Relaxed structures: LaPdMnGe2

Hydrostatic pressure was applied to LaPdMnGe2. The atoms and the lattice relaxed at each pressure.

LaPdMnGe2 (I-4m2), spin-polarized, relaxed in BEEF-vdW (VASP):
{"group": "I-4m2", "cell": {"a": 4.319, "c": 10.66}, "sites": [["Ge", "4e", 0, 0, 0.3799], ["La", "2a", 0, 0, 0], ["Mn", "2d", 0, 0.5, 0.75], ["Pd", "2c", 0, 0.5, 0.25]]}

LaPdMnGe2 (I-4m2), spin-polarized, relaxed in LDA (VASP):
{"group": "I-4m2", "cell": {"a": 4.203, "c": 10.234}, "sites": [["Ge", "4e", 0, 0, 0.3762], ["La", "2a", 0, 0, 0], ["Mn", "2d", 0, 0.5, 0.75], ["Pd", "2c", 0, 0.5, 0.25]]}

LaPdMnGe2 (I-4m2), at 5 GPa, spin-polarized, relaxed in PBEsol (our DFT code):
{"group": "I-4m2", "cell": {"a": 4.177, "c": 10.265}, "sites": [["Ge", "4e", 0, 0, 0.379], ["La", "2a", 0, 0, 0], ["Mn", "2d", 0, 0.5, 0.75], ["Pd", "2c", 0, 0.5, 0.25]]}

LaPdMnGe2 (I-4m2), at 5 GPa, spin-polarized, relaxed in BEEF-vdW (VASP):
{"group": "I-4m2", "cell": {"a": 4.248, "c": 10.476}, "sites": [["Ge", "4e", 0, 0, 0.3804], ["La", "2a", 0, 0, 0], ["Mn", "2d", 0, 0.5, 0.75], ["Pd", "2c", 0, 0.5, 0.25]]}

LaPdMnGe2 (I-4m2), at 5 GPa, spin-polarized, relaxed in LDA (VASP):
{"group": "I-4m2", "cell": {"a": 4.141, "c": 10.111}, "sites": [["Ge", "4e", 0, 0, 0.3769], ["La", "2a", 0, 0, 0], ["Mn", "2d", 0, 0.5, 0.75], ["Pd", "2c", 0, 0.5, 0.25]]}

LaPdMnGe2 (I-4m2), at 5 GPa, spin-polarized, relaxed in r2SCAN (our DFT code):
{"group": "I-4m2", "cell": {"a": 4.218, "c": 10.505}, "sites": [["Ge", "4e", 0, 0, 0.3816], ["La", "2a", 0, 0, 0], ["Mn", "2d", 0, 0.5, 0.75], ["Pd", "2c", 0, 0.5, 0.25]]}

LaPdMnGe2 (I-4m2), at 5 GPa, spin-polarized, relaxed in HSE06 (our DFT code):
{"group": "I-4m2", "cell": {"a": 4.203, "c": 10.669}, "sites": [["Ge", "4e", 0, 0, 0.3845], ["La", "2a", 0, 0, 0], ["Mn", "2d", 0, 0.5, 0.75], ["Pd", "2c", 0, 0.5, 0.25]]}

LaPdMnGe2 (I-4m2), at 10 GPa, spin-polarized, relaxed in PBEsol (our DFT code):
{"group": "I-4m2", "cell": {"a": 4.126, "c": 10.15}, "sites": [["Ge", "4e", 0, 0, 0.3795], ["La", "2a", 0, 0, 0], ["Mn", "2d", 0, 0.5, 0.75], ["Pd", "2c", 0, 0.5, 0.25]]}

LaPdMnGe2 (I-4m2), at 10 GPa, spin-polarized, relaxed in BEEF-vdW (VASP):
{"group": "I-4m2", "cell": {"a": 4.19, "c": 10.333}, "sites": [["Ge", "4e", 0, 0, 0.3808], ["La", "2a", 0, 0, 0], ["Mn", "2d", 0, 0.5, 0.75], ["Pd", "2c", 0, 0.5, 0.25]]}

LaPdMnGe2 (I-4m2), at 10 GPa, spin-polarized, relaxed in LDA (VASP) (doubtful):
{"group": "I-4m2", "cell": {"a": 4.053, "c": 9.996}, "sites": [["Ge", "4e", 0, 0, 0.374], ["La", "2a", 0, 0, 0], ["Mn", "2d", 0, 0.5, 0.75], ["Pd", "2c", 0, 0.5, 0.25]]}

LaPdMnGe2 (I-4m2), at 10 GPa, spin-polarized, relaxed in r2SCAN (our DFT code):
{"group": "I-4m2", "cell": {"a": 4.165, "c": 10.377}, "sites": [["Ge", "4e", 0, 0, 0.3821], ["La", "2a", 0, 0, 0], ["Mn", "2d", 0, 0.5, 0.75], ["Pd", "2c", 0, 0.5, 0.25]]}

LaPdMnGe2 (I-4m2), at 10 GPa, spin-polarized, relaxed in HSE06 (our DFT code) (doubtful):
{"group": "I-4m2", "cell": {"a": 4.152, "c": 10.515}, "sites": [["Ge", "4e", 0, 0, 0.3846], ["La", "2a", 0, 0, 0], ["Mn", "2d", 0, 0.5, 0.75], ["Pd", "2c", 0, 0.5, 0.25]]}

LaPdMnGe2 (I-4m2), at 20 GPa, spin-polarized, relaxed in PBEsol (our DFT code):
{"group": "I-4m2", "cell": {"a": 4.033, "c": 9.996}, "sites": [["Ge", "4e", 0, 0, 0.3806], ["La", "2a", 0, 0, 0], ["Mn", "2d", 0, 0.5, 0.75], ["Pd", "2c", 0, 0.5, 0.25]]}

LaPdMnGe2 (I-4m2), at 20 GPa, spin-polarized, relaxed in BEEF-vdW (VASP):
{"group": "I-4m2", "cell": {"a": 4.097, "c": 10.121}, "sites": [["Ge", "4e", 0, 0, 0.3815], ["La", "2a", 0, 0, 0], ["Mn", "2d", 0, 0.5, 0.75], ["Pd", "2c", 0, 0.5, 0.25]]}

LaPdMnGe2 (I-4m2), at 20 GPa, spin-polarized, relaxed in LDA (VASP) (doubtful):
{"group": "I-4m2", "cell": {"a": 3.988, "c": 9.819}, "sites": [["Ge", "4e", 0, 0, 0.3756], ["La", "2a", 0, 0, 0], ["Mn", "2d", 0, 0.5, 0.75], ["Pd", "2c", 0, 0.5, 0.25]]}

LaPdMnGe2 (I-4m2), at 20 GPa, spin-polarized, relaxed in r2SCAN (our DFT code) (doubtful):
{"group": "I-4m2", "cell": {"a": 4.08, "c": 10.173}, "sites": [["Ge", "4e", 0, 0, 0.3829], ["La", "2a", 0, 0, 0], ["Mn", "2d", 0, 0.5, 0.75], ["Pd", "2c", 0, 0.5, 0.25]]}

LaPdMnGe2 (I-4m2), at 20 GPa, spin-polarized, relaxed in HSE06 (our DFT code) (doubtful):
{"group": "I-4m2", "cell": {"a": 4.072, "c": 10.273}, "sites": [["Ge", "4e", 0, 0, 0.3847], ["La", "2a", 0, 0, 0], ["Mn", "2d", 0, 0.5, 0.75], ["Pd", "2c", 0, 0.5, 0.25]]}
